Computed properties of OsSnSe (Pmn21)

OsSnSe was modelled from OsPbS (Pmn21; itself made from FeAs2 by substitution) by replacing Pb by Sn, then replacing S by Se.

PBEsol: plane-wave DFT (Quantum ESPRESSO), gave the structure
G0W0@PBE: many-body GW (VASP), at the PBEsol geometry
mBJ: DFT with a model potential (VASP), at the PBEsol geometry

Computing times, on virtual CPUs of a shared server
Method | k-points | One run
PBEsol (Quantum ESPRESSO) | 9×5×4 | 2.1 min on 6 CPUs
mBJ (VASP) | 9×5×4 | not given
HSE06@PBE (GPAW) | 5×3×3 | not given
G0W0@PBE (VASP) | 4×2×2 | not given
One run is the wall time to compute the 6-atom cell from scratch, at fixed geometry with those k-points, plus any analysis of its bands, orbitals and charges, which differs between methods.

The G0W0@PBE k-mesh misses a band edge, which was reached by a step of 0.22 eV along the PBEsol bands. Spin-orbit coupling is left out of the properties listed below, though the crystal holds Os. In PBEsol, the conduction edge lies off the points of symmetry and was only roughly located, which at times puts the electron mass 10% or more off. In PBEsol, the valence edge lies off the points of symmetry and was only roughly located, which at times puts the hole mass 10% or more off.

The crystal is orthorhombic (Pmn21). Its primitive cell in extended XYZ format, in Å:
6
Lattice="3.1142 0 0 0 5.7781 0 0 0 6.4556" pbc="T T T"
Se 0 3.304 4.126
Se 1.557 2.474 0.898
Os 0 4.143 0.026
Os 1.557 1.635 3.254
Sn 0 5.4 2.304
Sn 1.557 0.378 5.531

Property | Method and value
Band gap (eV) | PBEsol gives 0.56, G0W0@PBE gives 0.85, mBJ gives 0.77
Formation energy (eV/atom) | PBEsol gives −0.098
Volume per atom (Å³) | PBEsol gives 19.36
Harmonic-mean electron mass (m_e) | PBEsol gives 0.657, mBJ gives 0.664
Harmonic-mean hole mass (m_e) | PBEsol gives 1.01

In PBEsol the gap is indirect; the valence edge is mainly Os d. The hybrid HSE06@PBE in the program GPAW disagrees on the band gap, giving 1.10 eV. The machine-learned potential SevenNet-0 has no result, as it relaxes the parent to another structure.

At 0 K, PBEsol in the program VASP finds no imaginary vibration at the zone centre.